Relaxed structures: Bi2TaSbO8

The Ta and Sb atoms of Bi2TaSbO8 were arranged in different patterns on the sites that they share. All patterns used one cell of 24 atoms with 4 of these sites, and the atoms and the lattice relaxed.

Bi2TaSbO8 (Immm), relaxed in r2SCAN (VASP):
{"group": "Immm", "cell": {"a": 6.529, "b": 7.156, "c": 7.316}, "sites": [["Bi", "4e", 0.2497, 0.5, 0.5], ["O", "4g", 0, 0.2323, 0], ["O", "4h", 0, 0.2752, 0.5], ["O", "8m", 0.2463, 0, 0.3267], ["Sb", "2d", 0, 0.5, 0], ["Ta", "2c", 0, 0, 0.5]]}

Bi2TaSbO8 (Cmmm), relaxed in r2SCAN (VASP):
{"group": "Cmmm", "cell": {"a": 7.153, "b": 7.313, "c": 6.535}, "sites": [["Bi", "4k", 0, 0, 0.2499], ["O", "4g", 0.2236, 0, 0], ["O", "4h", 0.2331, 0, 0.5], ["O", "8n", 0, 0.3268, 0.2449], ["Sb", "2c", 0, 0.5, 0.5], ["Ta", "2b", 0, 0.5, 0]]}

Bi2TaSbO8 (Cmmm), relaxed in PBE (VASP):
{"group": "Cmmm", "cell": {"a": 7.208, "b": 7.39, "c": 6.602}, "sites": [["Bi", "4k", 0, 0, 0.2489], ["O", "4g", 0.2229, 0, 0], ["O", "4h", 0.2315, 0, 0.5], ["O", "8n", 0, 0.3268, 0.2425], ["Sb", "2c", 0, 0.5, 0.5], ["Ta", "2b", 0, 0.5, 0]]}

Bi2TaSbO8 (Pmmm), relaxed in r2SCAN (VASP):
{"group": "Pmmm", "cell": {"a": 3.25, "b": 7.17, "c": 7.33}, "sites": [["Bi", "1b", 0.5, 0, 0], ["Bi", "1h", 0.5, 0.5, 0.5], ["O", "2m", 0, 0.2285, 0], ["O", "2n", 0, 0.2708, 0.5], ["O", "2s", 0.5, 0, 0.3275], ["O", "2t", 0.5, 0.5, 0.1742], ["Sb", "1e", 0, 0.5, 0], ["Ta", "1c", 0, 0, 0.5]]}

Bi2TaSbO8 (Pmmm), relaxed in PBE (VASP):
{"group": "Pmmm", "cell": {"a": 3.278, "b": 7.228, "c": 7.412}, "sites": [["Bi", "1b", 0.5, 0, 0], ["Bi", "1h", 0.5, 0.5, 0.5], ["O", "2m", 0, 0.2267, 0], ["O", "2n", 0, 0.2709, 0.5], ["O", "2s", 0.5, 0, 0.3285], ["O", "2t", 0.5, 0.5, 0.175], ["Sb", "1e", 0, 0.5, 0], ["Ta", "1c", 0, 0, 0.5]]}
